Relaxed structures: TeMoO6

Hydrostatic pressure was applied to TeMoO6. The atoms and the lattice relaxed at each pressure.

TeMoO6 (P4/mmm), unstable to distortion according to a learned potential, relaxed in PBE (GPAW):
{"group": "P4/mmm", "cell": {"a": 5.373, "c": 3.801}, "sites": [["Mo", "1c", 0.5, 0.5, 0], ["O", "1b", 0, 0, 0.5], ["O", "1d", 0.5, 0.5, 0.5], ["O", "4j", 0.2505, 0.2505, 0], ["Te", "1a", 0, 0, 0]]}

TeMoO6 (P4/mmm), at 5 GPa, relaxed in PBE (GPAW):
{"group": "P4/mmm", "cell": {"a": 5.329, "c": 3.77}, "sites": [["Mo", "1c", 0.5, 0.5, 0], ["O", "1b", 0, 0, 0.5], ["O", "1d", 0.5, 0.5, 0.5], ["O", "4j", 0.2503, 0.2503, 0], ["Te", "1a", 0, 0, 0]]}

TeMoO6 (P4/mmm), at 10 GPa, relaxed in PBE (GPAW):
{"group": "P4/mmm", "cell": {"a": 5.29, "c": 3.743}, "sites": [["Mo", "1c", 0.5, 0.5, 0], ["O", "1b", 0, 0, 0.5], ["O", "1d", 0.5, 0.5, 0.5], ["O", "4j", 0.2503, 0.2503, 0], ["Te", "1a", 0, 0, 0]]}

TeMoO6 (P4/mmm), at 20 GPa, relaxed in PBE (GPAW):
{"group": "P4/mmm", "cell": {"a": 5.223, "c": 3.695}, "sites": [["Mo", "1c", 0.5, 0.5, 0], ["O", "1b", 0, 0, 0.5], ["O", "1d", 0.5, 0.5, 0.5], ["O", "4j", 0.2501, 0.2501, 0], ["Te", "1a", 0, 0, 0]]}
